Relaxed structures: PtPdGe2

Films of PtPdGe2 with (010) faces were cut to different thicknesses. Each has the bulk's composition, and bare surfaces. Indices refer to the conventional cell of the ordered crystal (Pmc21). The in-plane lattice was held at the bulk's, and all atoms relaxed.

The (010) surface of PtPdGe2 (Pmc21), 6.2 Å film, relaxed in PBEsol (Quantum ESPRESSO):
8
Lattice="5.7126 0 0 0 3.6428 0 0 0 18.3845" pbc="T T F"
Pt 5.496 1.821 6.832
Ge 3.94 0 7.084
Ge 1.922 1.821 7.979
Pd 0.067 0 8.939
Pd 2.923 0 9.446
Ge 4.779 1.821 10.405
Ge 1.084 0 11.3
Pt 2.639 1.821 11.553

The (010) surface of PtPdGe2 (Pmc21), 12.3 Å film, relaxed in PBEsol (Quantum ESPRESSO):
16
Lattice="5.7126 0 0 0 3.6428 0 0 0 24.535" pbc="T T F"
Pt 5.486 1.821 6.783
Ge 3.901 0 7.051
Ge 1.892 1.821 7.98
Pd 0.053 0 8.899
Pd 2.902 0 9.515
Ge 4.655 1.821 10.197
Ge 1.099 0 11.225
Pt 2.862 1.821 11.899
Pt 0.006 1.821 12.636
Ge 3.955 0 13.31
Ge 1.799 1.821 14.338
Pd 0.046 0 15.02
Pd 2.909 0 15.636
Ge 4.748 1.821 16.555
Ge 1.044 0 17.484
Pt 2.63 1.821 17.752

The (010) surface of PtPdGe2 (Pmc21), 18.5 Å film, relaxed in PBEsol (Quantum ESPRESSO):
24
Lattice="5.7126 0 0 0 3.6428 0 0 0 30.6856" pbc="T T F"
Pt 5.471 1.821 6.782
Ge 3.884 0 7.057
Ge 1.875 1.821 7.984
Pd 0.045 0 8.899
Pd 2.887 0 9.517
Ge 4.647 1.821 10.188
Ge 1.08 0 11.229
Pt 2.855 1.821 11.887
Pt 0.005 1.821 12.641
Ge 3.945 0 13.286
Ge 1.823 1.821 14.319
Pd 0.047 0 14.993
Pd 2.903 0 15.693
Ge 4.68 1.821 16.367
Ge 1.089 0 17.399
Pt 2.861 1.821 18.044
Pt 5.711 1.821 18.798
Ge 3.937 0 19.457
Ge 1.79 1.821 20.497
Pd 0.031 0 21.168
Pd 2.901 0 21.787
Ge 4.731 1.821 22.702
Ge 1.027 0 23.628
Pt 2.614 1.821 23.903
